Relaxed structures: Pd6Ge2Sb

Films of Pd6Ge2Sb with (10-10) faces were cut to different thicknesses. Each has the bulk's composition, and bare surfaces. Indices refer to the conventional cell of the ordered crystal (P-62m). The in-plane lattice was held at the bulk's, and all atoms relaxed.

Pd6Ge2Sb (P-62m), relaxed in PBEsol:
{"group": "P-62m", "cell": {"a": 7.105, "c": 3.179}, "sites": [["Ge", "2c", "1/3", "2/3", 0], ["Pd", "3f", 0, 0.3039, 0], ["Pd", "3g", 0, 0.6252, 0.5], ["Sb", "1b", 0, 0, 0.5]]}

The (10-10) surface of Pd6Ge2Sb (P-62m), 6.2 Å film, relaxed in r2SCAN:
9
Lattice="7.0254 0 0 0 3.3511 0 0 0 17.6128" pbc="T T F"
Pd 5.113 1.676 6.623
Ge 6.975 0 6.818
Pd 2.402 0 7.007
Pd 5.487 0 8.806
Pd 0.755 1.676 8.806
Sb 3.418 1.676 8.806
Pd 2.402 0 10.606
Ge 6.975 0 10.795
Pd 5.113 1.676 10.99

The (10-10) surface of Pd6Ge2Sb (P-62m), 6.2 Å film, relaxed in PBEsol:
9
Lattice="7.1046 0 0 0 3.1793 0 0 0 17.6128" pbc="T T F"
Pd 5.081 1.59 6.604
Ge 7.059 0 6.795
Pd 2.428 0 6.95
Pd 5.63 0 8.806
Pd 0.827 1.59 8.806
Sb 3.483 1.59 8.806
Pd 2.428 0 10.663
Ge 7.059 0 10.818
Pd 5.081 1.59 11.009

The (10-10) surface of Pd6Ge2Sb (P-62m), 12.3 Å film, relaxed in r2SCAN:
18
Lattice="7.0254 0 0 0 3.3511 0 0 0 23.7664" pbc="T T F"
Pd 5.154 1.676 6.712
Ge 6.979 0 6.929
Pd 2.402 0 6.985
Sb 3.454 1.676 8.737
Pd 0.787 1.676 8.843
Pd 5.536 0 9.006
Pd 2.492 0 10.612
Ge 0.032 0 10.901
Pd 4.779 1.676 11.245
Pd 1.266 1.676 12.522
Ge 3.545 0 12.865
Pd 6.005 0 13.154
Pd 2.023 0 14.76
Pd 4.299 1.676 14.924
Sb 6.966 1.676 15.029
Ge 3.467 0 16.838
Pd 5.915 0 16.782
Pd 1.641 1.676 17.054

The (10-10) surface of Pd6Ge2Sb (P-62m), 12.3 Å film, relaxed in PBEsol:
18
Lattice="7.1046 0 0 0 3.1793 0 0 0 23.7664" pbc="T T F"
Pd 5.135 1.59 6.653
Pd 2.422 0 6.898
Ge 7.066 0 6.874
Sb 3.504 1.59 8.715
Pd 0.846 1.59 8.821
Pd 5.653 0 8.959
Pd 2.492 0 10.629
Ge 0.021 0 10.895
Pd 4.832 1.59 11.182
Pd 1.28 1.59 12.585
Ge 3.573 0 12.872
Pd 6.044 0 13.137
Pd 2.101 0 14.807
Pd 4.399 1.59 14.945
Sb 7.056 1.59 15.051
Ge 3.514 0 16.892
Pd 5.974 0 16.868
Pd 1.583 1.59 17.113

The (10-10) surface of Pd6Ge2Sb (P-62m), 18.5 Å film, relaxed in r2SCAN:
27
Lattice="7.0254 0 0 0 3.3511 0 0 0 29.9199" pbc="T T F"
Pd 5.149 1.676 6.75
Pd 2.395 0 7.022
Ge 6.973 0 6.962
Sb 3.448 1.676 8.777
Pd 0.781 1.676 8.879
Pd 5.53 0 9.042
Pd 2.477 0 10.65
Ge 0.036 0 10.929
Pd 4.758 1.676 11.272
Pd 1.353 1.676 12.632
Ge 3.521 0 12.927
Pd 5.998 0 13.144
Pd 2.112 0 14.96
Sb 0.015 1.676 14.96
Pd 4.365 1.676 14.96
Pd 5.998 0 16.776
Ge 3.521 0 16.993
Pd 1.353 1.676 17.288
Pd 4.758 1.676 18.648
Ge 0.036 0 18.991
Pd 2.477 0 19.27
Pd 5.53 0 20.878
Pd 0.781 1.676 21.04
Sb 3.448 1.676 21.143
Pd 2.395 0 22.897
Ge 6.973 0 22.958
Pd 5.149 1.676 23.17

The (10-10) surface of Pd6Ge2Sb (P-62m), 18.5 Å film, relaxed in PBEsol:
27
Lattice="7.1046 0 0 0 3.1793 0 0 0 29.9199" pbc="T T F"
Pd 5.126 1.59 6.655
Pd 2.409 0 6.902
Ge 7.055 0 6.873
Sb 3.497 1.59 8.717
Pd 0.842 1.59 8.829
Pd 5.646 0 8.961
Pd 2.487 0 10.639
Ge 0.03 0 10.885
Pd 4.819 1.59 11.179
Pd 1.349 1.59 12.645
Ge 3.558 0 12.904
Pd 6.044 0 13.096
Pd 2.171 0 14.96
Sb 0.014 1.59 14.96
Pd 4.452 1.59 14.96
Pd 6.044 0 16.824
Ge 3.558 0 17.016
Pd 1.349 1.59 17.275
Pd 4.819 1.59 18.741
Ge 0.03 0 19.034
Pd 2.487 0 19.281
Pd 5.646 0 20.959
Pd 0.842 1.59 21.091
Sb 3.497 1.59 21.202
Pd 2.409 0 23.018
Ge 7.055 0 23.047
Pd 5.126 1.59 23.265
